Tetragonal ScRh5Sb from first principles

ScRh5Sb was modelled from ScPd5Sb (P4/mmm) by replacing Pd by Rh.

How was it computed?
r2SCAN: meta-GGA DFT (our DFT code), gave the structure
HSE06: hybrid DFT (our DFT code), relaxed for itself
PBEsol: plane-wave DFT (VASP), relaxed for itself
PBEsol+SOC: plane-wave DFT (our DFT code), relaxed for itself

Computing times, on virtual CPUs of a shared AMD EPYC server
Method | k-points | One run
r2SCAN (our DFT code) | 9×9×5 | 34 s on 1 CPU
r2SCAN (VASP) | 9×9×5 | not given
PBEsol (VASP) | 9×9×5 | not given
PBEsol+SOC (our DFT code) | 9×9×5 | 54 s on 1 CPU
MS-PBEl (VASP) | 9×9×5 | not given
HSE06 (our DFT code) | 7×7×4 | 42 s on 4 CPUs
RPA@r2SCAN (VASP) | n/a | not given
PBEsol+DMFT (w2dynamics) | 10×10×6 | not given
One run is the wall time to compute the 7-atom cell from scratch, at fixed geometry with those k-points, plus any analysis of its bands, orbitals and charges, which differs between methods. The RPA's time for a cell covers about twenty starts of its program, on the primitive cell and several k-meshes, which count as one run. DMFT's k-points and times are for primitive cells, which can have fewer atoms, and one run covers its bands and all the iterations of its loop.

HSE06 tends to make a metal's bands too wide and its moments too large, so a GGA is often nearer to measurement. The density of states is a broadened average over interpolated bands, and can be 20% or more from the value at the Fermi level itself.

Where are the atoms?
data_ScRh5Sb
_symmetry_space_group_name_H-M 'P4/mmm'
_symmetry_Int_Tables_number 123
_cell_length_a 3.947
_cell_length_b 3.947
_cell_length_c 7.332
_cell_angle_alpha 90
_cell_angle_beta 90
_cell_angle_gamma 90
loop_
_atom_site_label
_atom_site_fract_x
_atom_site_fract_y
_atom_site_fract_z
Sc1 0 0 0
Rh1 0.5 0.5 0
Rh2 0 0.5 0.2592
Sb1 0.5 0.5 0.5

What does the calculation predict?
Property | Method and value
Formation energy (eV/atom) | r2SCAN gives −0.430, HSE06 gives −0.590, PBEsol gives −0.358, PBEsol+SOC gives −0.354
Volume per atom (Å³) | r2SCAN gives 16.32, HSE06 gives 16.12, PBEsol gives 16.03, PBEsol+SOC gives 16.02
Density of states at E_F (states/eV per atom) | r2SCAN gives 0.93, HSE06 gives 0.54, PBEsol gives 1.10, PBEsol+SOC gives 1.09

It has no band gap in r2SCAN, and the states at the Fermi level are mainly Rh d. It has none in HSE06 either. Dynamical mean-field theory (PBEsol+DMFT in w2dynamics; U = 4.5 eV and J = 0.67 eV on Rh d; a static U of 2 eV on Sb p) describes the paramagnet at 600 K. Such results depend on U and J, and some true Mott insulators stay metals. The paramagnet is a Fermi liquid. It has a mass enhancement of 1.2 and no large unscreened d moment.

What is known of its stability?
At 0 K, the machine-learned potential PET-MAD-S 1.6 finds no imaginary vibration in a supercell of 28 atoms. The RPA's numerical error is about 5 meV per atom in a crystal with a clear gap and 15 in one without, or at times three times that, so it doesn't resolve smaller differences. In RPA@r2SCAN (VASP), at the r2SCAN geometry, this crystal's formation energy from the elements is −0.379 eV/atom.